Relaxed structures: Sr2PdGe2

One point defect at a time was put into Sr2PdGe2: Ge vacancy (3-fold site); Ge vacancy (9-fold site); Sr vacancy (11-fold site). The perfect cell has 30 atoms. Its lattice was held, and the atoms relaxed.

A neutral Ge vacancy (3-fold site) in Sr2PdGe2 (C2/m), 30-atom cell, relaxed in r2SCAN:
29
Lattice="5.7549 -6.6896 0.0196 -5.7549 -6.6896 -0.0196 4.9978 0 -10.0774" pbc="T T T"
Ge 4.029 -8.895 -9.26
Ge 4.029 -4.484 -9.26
Ge 9.904 -6.69 -9.227
Sr 0.859 -8.902 -8.602
Sr 0.859 -4.477 -8.602
Sr 6.692 -6.69 -8.541
Pd 3.308 -6.69 -8.254
Pd 3.355 -11.158 -8.238
Pd 3.355 -2.222 -8.238
Ge 1.827 -11.17 -6.153
Ge 1.827 -2.209 -6.153
Sr 4.166 -8.918 -6.073
Sr -1.546 -6.69 -6.122
Ge 1.844 -6.69 -6.123
Sr 4.166 -4.461 -6.073
Ge 3.212 -11.19 -3.97
Sr 0.847 -8.902 -4.001
Sr 0.847 -4.478 -4.001
Ge 3.212 -2.189 -3.97
Ge 3.204 -6.69 -3.886
Sr 6.628 -6.69 -3.831
Pd 1.747 -10.905 -1.938
Pd 1.747 -2.474 -1.938
Pd 1.607 -6.69 -1.815
Sr 4.083 -8.883 -1.464
Sr -1.738 -6.69 -1.534
Sr 4.083 -4.497 -1.464
Ge 0.827 -8.859 -0.798
Ge 0.827 -4.521 -0.798

A neutral Ge vacancy (3-fold site) in Sr2PdGe2 (C2/m), 30-atom cell, relaxed in PBEsol:
29
Lattice="5.7035 -6.6167 0.0041 -5.7035 -6.6167 -0.0041 4.9798 0 -9.982" pbc="T T T"
Ge 4.007 -8.807 -9.169
Ge 9.815 -6.617 -9.167
Ge 4.007 -4.427 -9.169
Sr 0.866 -8.8 -8.516
Sr 6.634 -6.617 -8.456
Sr 0.866 -4.433 -8.516
Pd 3.327 -11.038 -8.165
Pd 3.297 -6.617 -8.172
Pd 3.327 -2.195 -8.165
Ge 1.818 -11.052 -6.102
Sr -1.514 -6.617 -6.051
Ge 1.829 -6.617 -6.082
Ge 1.818 -2.181 -6.102
Sr 4.152 -8.823 -6.019
Sr 4.152 -4.411 -6.019
Sr 0.848 -8.812 -3.96
Sr 0.848 -4.422 -3.96
Ge 3.206 -11.069 -3.922
Ge 3.186 -6.617 -3.851
Ge 3.206 -2.164 -3.922
Sr 6.57 -6.617 -3.789
Pd 1.746 -10.812 -1.902
Pd 1.746 -2.422 -1.902
Pd 1.627 -6.617 -1.797
Sr 4.065 -8.797 -1.476
Sr -1.715 -6.617 -1.507
Sr 4.065 -4.437 -1.476
Ge 0.846 -8.765 -0.792
Ge 0.846 -4.469 -0.792

A neutral Ge vacancy (9-fold site) in Sr2PdGe2 (C2/m), 30-atom cell, relaxed in r2SCAN (doubtful: the result may have an error that comes from the set-up or the analysis):
29
Lattice="5.7549 -6.6896 0.0196 -5.7549 -6.6896 -0.0196 4.9978 0 -10.0774" pbc="T T T"
Ge 4.12 -9.007 -9.24
Ge 4.12 -4.372 -9.24
Ge 9.976 -6.69 -9.109
Sr 0.934 -8.952 -8.655
Sr 0.934 -4.427 -8.655
Sr 6.716 -6.69 -8.563
Pd 3.561 -6.69 -8.536
Pd 3.388 -11.169 -8.194
Pd 3.388 -2.211 -8.194
Ge 1.769 -11.062 -6.157
Ge 1.769 -2.318 -6.157
Sr 4.104 -8.809 -6.082
Sr 4.104 -4.57 -6.082
Sr -1.79 -6.69 -6.03
Sr 0.837 -8.909 -3.962
Sr 6.577 -6.69 -3.969
Sr 0.837 -4.47 -3.962
Ge 3.162 -11.107 -3.913
Ge 3.162 -2.272 -3.913
Ge 3.202 -6.69 -3.822
Pd 1.619 -6.69 -1.853
Pd 1.624 -11.141 -1.831
Pd 1.624 -2.238 -1.831
Sr -1.685 -6.69 -1.57
Sr 4.084 -8.883 -1.486
Sr 4.084 -4.496 -1.486
Ge -4.862 -6.69 -0.864
Ge 0.888 -8.902 -0.819
Ge 0.888 -4.477 -0.819

A neutral Ge vacancy (9-fold site) in Sr2PdGe2 (C2/m), 30-atom cell, relaxed in PBEsol (doubtful: the result may have an error that comes from the set-up or the analysis):
29
Lattice="5.7035 -6.6167 0.0041 -5.7035 -6.6167 -0.0041 4.9798 0 -9.982" pbc="T T T"
Ge 4.091 -8.908 -9.157
Ge 4.091 -4.325 -9.157
Ge 9.88 -6.617 -9.052
Sr 0.936 -8.842 -8.545
Sr 6.659 -6.617 -8.48
Sr 0.936 -4.391 -8.545
Pd 3.51 -6.617 -8.435
Pd 3.359 -11.049 -8.118
Pd 3.359 -2.185 -8.118
Ge 1.765 -10.95 -6.106
Ge 1.765 -2.283 -6.106
Sr 4.086 -8.708 -6.034
Sr -1.738 -6.617 -5.961
Sr 4.086 -4.525 -6.034
Ge 3.151 -10.977 -3.868
Sr 0.832 -8.808 -3.932
Sr 6.533 -6.617 -3.946
Sr 0.832 -4.425 -3.932
Ge 3.151 -2.256 -3.868
Ge 3.196 -6.617 -3.784
Pd 1.631 -11.018 -1.81
Pd 1.625 -6.617 -1.836
Pd 1.631 -2.215 -1.81
Sr 4.067 -8.791 -1.487
Sr -1.652 -6.617 -1.545
Sr 4.067 -4.443 -1.487
Ge 0.909 -8.805 -0.813
Ge -4.801 -6.617 -0.844
Ge 0.909 -4.428 -0.813

A neutral Sr vacancy (11-fold site) in Sr2PdGe2 (C2/m), 30-atom cell, relaxed in r2SCAN:
29
Lattice="5.7549 -6.6896 0.0196 -5.7549 -6.6896 -0.0196 4.9978 0 -10.0774" pbc="T T T"
Ge 4.11 -8.876 -9.311
Ge 9.899 -6.69 -9.275
Ge 4.11 -4.503 -9.311
Sr 0.931 -8.899 -8.548
Sr 6.69 -6.69 -8.533
Sr 0.931 -4.48 -8.548
Pd 3.37 -11.141 -8.278
Pd 3.37 -2.239 -8.278
Pd 3.358 -6.69 -8.231
Ge 1.81 -11.09 -6.16
Ge 1.81 -2.289 -6.16
Sr 4.154 -8.891 -6.11
Sr -1.649 -6.69 -6.126
Ge 1.793 -6.69 -6.132
Sr 4.154 -4.488 -6.11
Ge 3.079 -11.061 -3.97
Sr 6.621 -6.69 -3.958
Ge 3.079 -2.319 -3.97
Sr 0.736 -8.832 -3.915
Ge 3.168 -6.69 -3.922
Sr 0.736 -4.547 -3.915
Pd 1.647 -11.142 -1.835
Pd 1.716 -6.69 -1.776
Pd 1.647 -2.237 -1.835
Sr 4.11 -8.94 -1.529
Sr 4.11 -4.44 -1.529
Ge 0.956 -8.926 -0.761
Ge -4.772 -6.69 -0.831
Ge 0.956 -4.454 -0.761

A neutral Sr vacancy (11-fold site) in Sr2PdGe2 (C2/m), 30-atom cell, relaxed in PBEsol:
29
Lattice="5.7035 -6.6167 0.0041 -5.7035 -6.6167 -0.0041 4.9798 0 -9.982" pbc="T T T"
Ge 4.057 -8.769 -9.235
Ge 9.818 -6.617 -9.207
Ge 4.057 -4.465 -9.235
Sr 0.91 -8.813 -8.443
Sr 6.632 -6.617 -8.445
Sr 0.91 -4.421 -8.443
Pd 3.334 -11.015 -8.212
Pd 3.309 -6.617 -8.163
Pd 3.334 -2.218 -8.212
Ge 1.801 -10.969 -6.111
Sr 4.136 -8.797 -6.059
Sr -1.62 -6.617 -6.059
Ge 1.782 -6.617 -6.086
Sr 4.136 -4.436 -6.059
Ge 1.801 -2.265 -6.111
Ge 3.082 -10.941 -3.914
Sr 0.744 -8.735 -3.875
Ge 3.167 -6.617 -3.881
Sr 6.575 -6.617 -3.933
Sr 0.744 -4.499 -3.875
Ge 3.082 -2.292 -3.914
Pd 1.666 -11.013 -1.805
Pd 1.74 -6.617 -1.754
Pd 1.666 -2.22 -1.805
Sr 4.102 -8.836 -1.532
Sr 4.102 -4.397 -1.532
Ge 0.97 -8.817 -0.754
Ge -4.669 -6.617 -0.8
Ge 0.97 -4.417 -0.754
